Crystal record: TiMoZn4 (F-43m)

TiMoZn4 was derived from ZrMoZn4 (F-43m) by replacing Zr by Ti.

How was it computed?
Our DFT code relaxed the cell in r2SCAN, with our DFT code's soft PAW datasets, plane waves to 500 eV, Gaussian smearing of 0.1 eV. A copy was also relaxed with PBEsol (our DFT code).

Computing times, on virtual CPUs of a shared AMD EPYC server
Method | k-points | One run
r2SCAN (our DFT code) | 10×10×10 | 35 s on 1 CPU
PBEsol (our DFT code) | 10×10×10 | 23 s on 1 CPU
revTPSS (VASP) | 10×10×10 | not given
rMS-RPBEl (VASP) | 10×10×10 | not given
HSE06 (our DFT code) | 8×8×8 | 46 s on 6 CPUs
HSE12 (our DFT code) | 8×8×8 | 59 s on 6 CPUs
One run is the wall time to compute the 6-atom cell from scratch, at fixed geometry with those k-points, plus any analysis of its bands, orbitals and charges, which differs between methods.

The plasma energy is the unscreened one, from the bands' slopes on the Fermi surface, which was sampled on a fine grid of its own, and not on the k-mesh. It is not the plasmon's energy, which is shifted by transitions between bands. Among metals that have been measured, Drude fits to optical data mostly come within 10% of such values for simple and noble metals. They are up to about 40% lower for transition metals and their compounds, and lower still for strongly correlated ones. The resistivity is only the part that phonons cause in a perfect, ordered crystal, by the Boltzmann equation with harmonic phonons and no thermal expansion. In tests, half of 74 compounds measured 1.1 to 2 times r2SCAN's value, or 1.2 to 2.1 times PBEsol's, in part from their defects. A quarter measured more, carbides often several times as much, and a few about a third less than was computed.

What does the calculation predict?
Method | Formation energy (eV/atom) | Volume per atom (Å³) | Resistivity from phonons at 300 K (mean over directions), in μΩ cm | Drude plasma energy (mean over directions), in eV
r2SCAN | −0.152 | 14.04 | 45.2 | 2.58
PBEsol | −0.132 | 13.81 | 41.8 | 2.49

It has no band gap in r2SCAN, and the states at the Fermi level are mainly Mo d and Ti d. It has none in HSE06 or HSE12 either.

What is known of its stability?
At 0 K, r2SCAN finds no imaginary vibration in a supercell of 48 atoms.

Where are the atoms?
The crystal is cubic (F-43m). Its primitive cell in POSCAR format:
TiMoZn4
1.0
0 3.4792 3.4792
3.4792 0 3.4792
3.4792 3.4792 0
Zn Ti Mo
4 1 1
Direct
0.3753 0.8741 0.3753
0.3753 0.3753 0.8741
0.3753 0.3753 0.3753
0.8741 0.3753 0.3753
0 0 0
0.75 0.75 0.75